Relaxed structures: Zr2FePtSb2

One point defect at a time was put into Zr2FePtSb2: Pt vacancy; Fe-on-Pt antisite; Fe interstitial. The perfect cell has 24 atoms. Its lattice was held, and the atoms relaxed.

Zr2FePtSb2 (I-42d), relaxed in r2SCAN:
{"group": "I-42d", "cell": {"a": 6.256, "c": 12.384}, "sites": [["Fe", "4a", 0, 0, 0], ["Pt", "4b", 0, 0, 0.5], ["Sb", "8d", 0.2317, 0.75, 0.125], ["Zr", "8d", 0.2398, 0.25, 0.125]]}

A neutral Pt vacancy in Zr2FePtSb2 (I-42d), 24-atom cell, relaxed in r2SCAN:
23
Lattice="-3.128 3.128 6.1919 3.128 -3.128 6.1919 6.2559 6.2559 0" pbc="T T T"
Sb 4.841 4.674 1.544
Sb 1.476 1.552 1.552
Fe 0 3.128 3.117
Pt 3.128 6.256 3.096
Zr 1.643 1.539 4.553
Sb 4.679 1.65 4.628
Zr 4.686 4.626 4.645
Sb 7.832 4.606 4.628
Sb -1.546 1.713 4.66
Sb 1.546 4.543 4.66
Pt -0.011 0.018 6.192
Fe -3.106 3.132 6.192
Fe 3.106 3.124 6.192
Pt 0.011 6.238 6.192
Zr 1.631 -1.565 7.742
Sb 1.652 1.576 7.744
Zr 4.625 1.565 7.742
Sb 4.543 4.71 7.736
Zr -1.533 1.65 7.828
Zr 1.533 4.606 7.828
Fe 3.128 6.256 9.267
Zr 1.485 1.589 10.745
Zr 4.698 4.758 10.837

A neutral Pt vacancy in Zr2FePtSb2 (I-42d), 24-atom cell, relaxed in PBEsol:
23
Lattice="-3.1065 3.1065 6.1475 3.1065 -3.1065 6.1475 6.2131 6.2131 0" pbc="T T T"
Sb 1.467 1.541 1.54
Sb 4.811 4.641 1.532
Fe 0 3.107 3.088
Pt 3.107 6.213 3.074
Zr 1.64 1.517 4.514
Sb 4.647 1.638 4.595
Sb -1.534 1.705 4.627
Sb 1.534 4.508 4.627
Zr 4.654 4.595 4.611
Sb 7.779 4.575 4.595
Pt -0.011 0.018 6.148
Fe -3.085 3.115 6.147
Fe 3.085 3.098 6.147
Pt 0.011 6.195 6.148
Zr 1.619 -1.554 7.686
Sb 1.64 1.565 7.687
Zr 4.594 1.554 7.686
Sb 4.508 4.679 7.68
Zr -1.513 1.646 7.778
Zr 1.513 4.567 7.778
Fe 3.107 6.213 9.208
Zr 1.467 1.59 10.661
Zr 4.666 4.725 10.759

A neutral Fe-on-Pt antisite in Zr2FePtSb2 (I-42d), 24-atom cell, spin-polarized, relaxed in r2SCAN (doubtful):
24
Lattice="-3.128 3.128 6.1919 3.128 -3.128 6.1919 6.2559 6.2559 0" pbc="T T T"
Sb 1.514 1.504 1.604
Sb 4.838 4.676 1.551
Fe 3.128 0 3.108
Fe 6.256 3.128 3.113
Zr 1.638 1.53 4.64
Sb 4.641 1.618 4.574
Sb 7.871 4.638 4.574
Sb -1.562 1.701 4.652
Sb 1.562 4.555 4.652
Zr 4.695 4.616 4.657
Fe 3.107 -3.107 6.194
Pt 6.25 0.017 6.192
Fe 3.149 3.107 6.194
Pt 6.262 6.239 6.192
Zr 1.62 -1.592 7.693
Zr 4.636 1.592 7.693
Sb 4.545 4.708 7.743
Zr -1.545 1.616 7.771
Sb 1.614 1.624 7.796
Zr 1.545 4.64 7.771
Fe 3.128 0 9.279
Pt 6.256 3.128 9.282
Zr 1.49 1.598 10.832
Zr 4.689 4.768 10.849

A neutral Fe-on-Pt antisite in Zr2FePtSb2 (I-42d), 24-atom cell, spin-polarized, relaxed in PBEsol:
24
Lattice="-3.1065 3.1065 6.1475 3.1065 -3.1065 6.1475 6.2131 6.2131 0" pbc="T T T"
Sb 4.795 4.648 1.539
Sb 1.509 1.496 1.592
Fe 3.107 0 3.075
Fe 6.213 3.107 3.094
Pt 3.107 6.213 3.073
Sb 1.61 -1.598 4.549
Sb 4.603 1.598 4.549
Zr 1.61 1.544 4.589
Sb -1.543 1.687 4.616
Sb 1.543 4.526 4.616
Zr 4.671 4.571 4.616
Fe 3.095 -3.094 6.147
Pt 6.204 0.012 6.148
Fe 3.118 3.094 6.147
Pt 6.222 6.201 6.148
Zr 1.642 -1.553 7.662
Zr -1.547 1.602 7.719
Sb 1.597 1.611 7.74
Zr 4.571 1.553 7.662
Zr 1.547 4.611 7.719
Sb 4.524 4.672 7.687
Fe 3.107 0 9.203
Zr 1.496 1.562 10.736
Zr 4.648 4.749 10.764

A neutral Fe interstitial in Zr2FePtSb2 (I-42d), 24-atom cell, spin-polarized, relaxed in r2SCAN (doubtful):
25
Lattice="-3.128 3.128 6.1919 3.128 -3.128 6.1919 6.2559 6.2559 0" pbc="T T T"
Pt 3.128 3.128 0.018
Sb 1.446 1.56 1.55
Sb 4.81 4.695 1.55
Fe 3.128 3.128 3.013
Sb -1.569 1.679 4.65
Sb 4.703 1.673 4.628
Sb 1.553 4.583 4.628
Sb 7.825 4.577 4.65
Zr 1.537 1.597 4.668
Zr 4.719 4.659 4.668
Fe 3.128 3.128 6.134
Pt 0 0 6.246
Zr 1.639 -1.569 7.746
Zr 4.596 1.61 7.691
Zr 1.659 4.646 7.691
Zr 4.617 7.825 7.746
Sb 1.671 1.556 7.755
Sb 4.585 4.7 7.755
Fe 3.128 0 9.285
Pt 0.003 3.121 9.289
Pt 6.253 3.135 9.289
Fe 3.128 6.256 9.285
Zr 1.572 1.504 10.846
Zr 4.684 4.752 10.846
Fe 0 0 12.371

A neutral Fe interstitial in Zr2FePtSb2 (I-42d), 24-atom cell, spin-polarized, relaxed in PBEsol:
25
Lattice="-3.1065 3.1065 6.1475 3.1065 -3.1065 6.1475 6.2131 6.2131 0" pbc="T T T"
Pt 3.107 3.107 0.024
Sb 1.434 1.548 1.537
Sb 4.779 4.665 1.537
Fe 3.107 3.107 2.986
Fe 0.005 3.108 3.072
Fe 6.208 3.105 3.072
Zr 1.528 1.587 4.634
Sb -1.556 1.668 4.614
Sb 4.673 1.659 4.598
Sb 7.769 4.545 4.614
Sb 1.54 4.554 4.598
Zr 4.685 4.626 4.634
Fe 3.107 3.107 6.086
Pt 0 0 6.199
Zr 4.565 1.599 7.64
Zr 1.648 4.614 7.64
Zr 1.627 -1.56 7.688
Sb 1.661 1.545 7.699
Sb 4.552 4.668 7.699
Zr 4.586 7.773 7.688
Pt 0.003 3.102 9.223
Pt 6.21 3.111 9.223
Zr 1.56 1.494 10.769
Zr 4.653 4.719 10.769
Fe 0 0 12.282
